Relaxed structures: Sb2SSeTe

One point defect at a time was put into Sb2SSeTe: S-on-Sb antisite (6-fold site); Se-on-Sb antisite (6-fold site); S interstitial. The perfect cell has 35 atoms. Its lattice was held, and the atoms relaxed.

A neutral S-on-Sb antisite (6-fold site) in Sb2SSeTe (R3m), 35-atom cell, relaxed in PBE+D3(BJ) (VASP):
35
Lattice="8.1206 -7.0327 0 -10.1508 -3.5163 0 -2.0302 5.8605 -9.4291" pbc="T T T"
Te 1.986 -1.152 -9.402
S 1.765 1.023 -8.226
Sb -4.138 -2.436 -7.425
Sb 4.1 -2.298 -7.269
Sb -10.049 1.149 -7.293
Sb -6.146 1.18 -7.279
Sb -0.051 -2.292 -7.211
Sb -2.058 1.094 -7.224
Se -6.171 -3.47 -6.033
Se -8.074 -0.07 -5.95
Se -2.067 -3.573 -5.8
Se 2.046 -3.462 -5.778
Se 6.128 -3.51 -5.779
Se -0.111 -0.053 -5.774
Se -4.111 -0.028 -5.796
S 0.157 -4.639 -3.506
S 4.121 -4.612 -3.477
S -1.966 -1.307 -3.478
S -6.053 -1.12 -3.453
S 2.069 -1.122 -3.47
S -4.101 -4.564 -3.426
S -10.187 -1.212 -3.397
Sb 2.072 -5.851 -2.202
Sb -0.031 -2.411 -2.211
Sb -6.134 -5.786 -2.105
Sb 6.143 -5.78 -2.078
Sb -4.037 -2.382 -2.149
Sb -1.998 -5.851 -1.975
Sb -8.13 -2.359 -2.024
Te -3.979 -6.957 -0.151
Te 0.047 -6.995 -0.083
Te -1.986 -3.505 -0.104
Te 0.024 -0.036 -0.065
Te 2.036 -3.557 -0.018
Te -6.077 -3.481 -0.039

A neutral Se-on-Sb antisite (6-fold site) in Sb2SSeTe (R3m), 35-atom cell, relaxed in PBE+D3(BJ) (VASP):
{"group": "R3", "cell": {"a": 10.743, "c": 28.287}, "sites": [["S", "3a", 0, 0, 0.2175], ["S", "9b", 0.0492, 0.2399, 0.883], ["S", "9b", 0.1354, 0.7063, 0.2176], ["Sb", "3a", 0, 0, 0.8348], ["Sb", "9b", 0.0482, 0.2382, 0.5026], ["Sb", "9b", 0.0511, 0.2404, 0.6879], ["Sb", "9b", 0.1413, 0.7146, 0.0219], ["Sb", "9b", 0.1424, 0.7158, 0.8367], ["Se", "3a", 0, 0, 0.0355], ["Se", "3a", 0, 0, 0.6337], ["Se", "9b", 0.0475, 0.2402, 0.301], ["Se", "9b", 0.1489, 0.7115, 0.6388], ["Te", "3a", 0, 0, 0.431], ["Te", "9b", 0.0475, 0.2375, 0.0955], ["Te", "9b", 0.144, 0.7168, 0.431]]}

A neutral S interstitial in Sb2SSeTe (R3m), 35-atom cell, relaxed in PBE+D3(BJ) (VASP):
36
Lattice="8.1206 -7.0327 0 -10.1508 -3.5163 0 -2.0302 5.8605 -9.4291" pbc="T T T"
Te -2.013 -0.988 -9.422
Sb -3.992 -2.367 -7.468
Sb -0.051 -2.419 -7.457
Sb 4.078 -2.393 -7.524
Sb -6.203 1.074 -7.433
Sb 1.941 1.15 -7.438
Sb -10.206 1.124 -7.347
Sb -2.088 1.147 -7.259
Se -5.963 -3.493 -6.086
Se 1.988 -3.698 -6.024
Se -2.05 -3.507 -5.875
Se -4.138 -0.056 -5.859
Se -0.045 -0.02 -5.858
Se 6.017 -3.479 -5.825
Se -8.209 -0.066 -5.848
S -7.511 -3.749 -3.734
S 1.757 -2.076 -3.612
S -0.097 -4.71 -3.462
S -2.148 -1.294 -3.452
S -10.202 -1.131 -3.48
S -4.049 -4.774 -3.446
S 4.089 -4.765 -3.445
S -6.167 -1.067 -3.407
Sb -2.123 -5.899 -2.173
Sb -6.121 -6.045 -2.058
Sb 6.053 -5.941 -2.111
Sb 1.982 -5.841 -2.084
Sb -4.159 -2.436 -2.08
Sb -0.276 -2.479 -2.027
Sb -8.196 -2.081 -1.98
Te -4.115 -7.144 -0.141
Te 4.021 -7.071 -0.108
Te -0.003 -0.045 -0.075
Te -6.199 -3.564 -0.044
Te -2.182 -3.618 -0.009
Te 1.953 -3.503 0.001
